Relaxed structures: Sc6AgTe2

Films of Sc6AgTe2 with (10-10) faces were cut to different thicknesses. Each has the bulk's composition, and bare surfaces. Indices refer to the conventional cell of the ordered crystal (P-62m). The in-plane lattice was held at the bulk's, and all atoms relaxed.

Sc6AgTe2 (P-62m), relaxed in PBEsol:
{"group": "P-62m", "cell": {"a": 7.79, "c": 3.739}, "sites": [["Ag", "1a", 0, 0, 0], ["Sc", "3f", 0, 0.6016, 0], ["Sc", "3g", 0, 0.2566, 0.5], ["Te", "2d", "1/3", "2/3", 0.5]]}

Sc6AgTe2 (P-62m), relaxed in r2SCAN+rVV10:
{"group": "P-62m", "cell": {"a": 7.825, "c": 3.801}, "sites": [["Ag", "1a", 0, 0, 0], ["Sc", "3f", 0, 0.6025, 0], ["Sc", "3g", 0, 0.2547, 0.5], ["Te", "2d", "1/3", "2/3", 0.5]]}

The (10-10) surface of Sc6AgTe2 (P-62m), 6.7 Å film, relaxed in r2SCAN:
9
Lattice="7.8489 0 0 0 3.8214 0 0 0 18.3811" pbc="T T F"
Sc 5.66 0 6.802
Te 0.058 1.911 6.964
Sc 2.989 1.911 7.302
Sc 0.664 0 9.191
Ag 3.617 0 9.191
Sc 5.778 1.911 9.191
Sc 2.989 1.911 11.079
Te 0.058 1.911 11.417
Sc 5.66 0 11.579

The (10-10) surface of Sc6AgTe2 (P-62m), 6.7 Å film, relaxed in PBEsol:
9
Lattice="7.7901 0 0 0 3.7395 0 0 0 18.3811" pbc="T T F"
Sc 5.586 0 6.81
Te 0.038 1.87 6.97
Sc 2.905 1.87 7.356
Sc 0.682 0 9.191
Ag 3.692 0 9.191
Sc 5.835 1.87 9.191
Sc 2.905 1.87 11.025
Te 0.038 1.87 11.412
Sc 5.586 0 11.571

The (10-10) surface of Sc6AgTe2 (P-62m), 6.7 Å film, relaxed in r2SCAN+rVV10:
9
Lattice="7.8252 0 0 0 3.8005 0 0 0 18.3811" pbc="T T F"
Sc 5.638 0 6.797
Te 0.057 1.9 6.97
Sc 2.977 1.9 7.294
Sc 0.669 0 9.191
Ag 3.611 0 9.191
Sc 5.764 1.9 9.191
Sc 2.977 1.9 11.088
Te 0.057 1.9 11.411
Sc 5.638 0 11.584

The (10-10) surface of Sc6AgTe2 (P-62m), 13.5 Å film, relaxed in r2SCAN:
18
Lattice="7.8489 0 0 0 3.8214 0 0 0 25.1305" pbc="T T F"
Sc 5.725 0 6.808
Te 0.088 1.911 6.948
Sc 2.98 1.911 7.284
Ag 3.791 0 9.084
Sc 0.731 0 9.209
Sc 5.855 1.911 9.207
Sc 2.893 1.911 10.872
Te 7.812 1.911 11.447
Sc 5.446 0 11.884
Sc 1.522 0 13.246
Te 3.887 1.911 13.683
Sc 6.817 1.911 14.258
Sc 4.655 0 15.921
Sc 1.931 1.911 15.923
Ag 7.715 0 16.046
Sc 6.904 1.911 17.846
Te 4.012 1.911 18.183
Sc 1.8 0 18.322

The (10-10) surface of Sc6AgTe2 (P-62m), 13.5 Å film, relaxed in PBEsol:
18
Lattice="7.7901 0 0 0 3.7395 0 0 0 25.1305" pbc="T T F"
Sc 5.652 0 6.834
Te 0.07 1.87 6.998
Sc 2.919 1.87 7.36
Ag 3.804 0 9.124
Sc 0.729 0 9.239
Sc 5.855 1.87 9.233
Sc 2.856 1.87 10.895
Te 7.755 1.87 11.465
Sc 5.416 0 11.895
Sc 1.521 0 13.235
Te 3.86 1.87 13.665
Sc 6.751 1.87 14.236
Sc 4.624 0 15.892
Sc 1.96 1.87 15.897
Ag 7.699 0 16.006
Sc 6.814 1.87 17.77
Te 3.965 1.87 18.133
Sc 1.757 0 18.297

The (10-10) surface of Sc6AgTe2 (P-62m), 13.5 Å film, relaxed in r2SCAN+rVV10:
18
Lattice="7.8252 0 0 0 3.8005 0 0 0 25.1305" pbc="T T F"
Sc 5.699 0 6.807
Te 0.085 1.9 6.965
Sc 2.966 1.9 7.288
Ag 3.783 0 9.094
Sc 0.733 0 9.219
Sc 5.842 1.9 9.215
Sc 2.885 1.9 10.88
Te 7.79 1.9 11.451
Sc 5.432 0 11.885
Sc 1.52 0 13.246
Te 3.877 1.9 13.68
Sc 6.797 1.9 14.251
Sc 4.645 0 15.911
Sc 1.929 1.9 15.915
Ag 7.695 0 16.037
Sc 6.879 1.9 17.842
Te 3.997 1.9 18.166
Sc 1.786 0 18.323

The (10-10) surface of Sc6AgTe2 (P-62m), 20.2 Å film, relaxed in r2SCAN:
27
Lattice="7.8489 0 0 0 3.8214 0 0 0 31.8799" pbc="T T F"
Sc 5.733 0 6.785
Te 0.099 1.911 6.926
Sc 2.993 1.911 7.247
Ag 3.8 0 9.054
Sc 0.749 0 9.184
Sc 5.869 1.911 9.185
Sc 2.915 1.911 10.856
Te 7.83 1.911 11.42
Sc 5.449 0 11.851
Sc 1.546 0 13.23
Te 3.895 1.911 13.671
Sc 6.819 1.911 14.22
Sc 4.699 0 15.94
Ag 7.824 0 15.94
Sc 1.97 1.911 15.94
Sc 6.819 1.911 17.66
Te 3.895 1.911 18.209
Sc 1.546 0 18.65
Sc 5.449 0 20.029
Te 7.83 1.911 20.46
Sc 2.915 1.911 21.024
Sc 0.749 0 22.696
Sc 5.869 1.911 22.695
Ag 3.8 0 22.826
Sc 2.993 1.911 24.633
Te 0.099 1.911 24.954
Sc 5.733 0 25.095

The (10-10) surface of Sc6AgTe2 (P-62m), 20.2 Å film, relaxed in PBEsol:
27
Lattice="7.7901 0 0 0 3.7395 0 0 0 31.8799" pbc="T T F"
Sc 5.663 0 6.836
Te 0.083 1.87 7
Sc 2.934 1.87 7.353
Ag 3.813 0 9.123
Sc 0.745 0 9.237
Sc 5.868 1.87 9.235
Sc 2.877 1.87 10.905
Te 7.773 1.87 11.461
Sc 5.417 0 11.89
Sc 1.537 0 13.245
Te 3.865 1.87 13.685
Sc 6.757 1.87 14.219
Sc 4.655 0 15.94
Ag 7.768 0 15.94
Sc 1.975 1.87 15.94
Sc 6.757 1.87 17.661
Te 3.865 1.87 18.195
Sc 1.537 0 18.635
Sc 5.417 0 19.99
Te 7.773 1.87 20.419
Sc 2.877 1.87 20.975
Sc 0.745 0 22.643
Sc 5.868 1.87 22.645
Ag 3.813 0 22.757
Sc 2.934 1.87 24.527
Te 0.083 1.87 24.88
Sc 5.663 0 25.044

The (10-10) surface of Sc6AgTe2 (P-62m), 20.2 Å film, relaxed in r2SCAN+rVV10:
27
Lattice="7.8252 0 0 0 3.8005 0 0 0 31.8799" pbc="T T F"
Sc 5.709 0 6.794
Te 0.097 1.9 6.953
Sc 2.981 1.9 7.264
Ag 3.792 0 9.075
Sc 0.75 0 9.204
Sc 5.854 1.9 9.202
Sc 2.905 1.9 10.874
Te 7.806 1.9 11.434
Sc 5.434 0 11.862
Sc 1.542 0 13.237
Te 3.884 1.9 13.677
Sc 6.797 1.9 14.222
Sc 4.684 0 15.94
Ag 7.801 0 15.94
Sc 1.968 1.9 15.94
Sc 6.797 1.9 17.658
Te 3.884 1.9 18.202
Sc 1.542 0 18.643
Sc 5.434 0 20.018
Te 7.806 1.9 20.446
Sc 2.905 1.9 21.006
Sc 0.75 0 22.676
Sc 5.854 1.9 22.678
Ag 3.792 0 22.805
Sc 2.981 1.9 24.616
Te 0.097 1.9 24.927
Sc 5.709 0 25.085
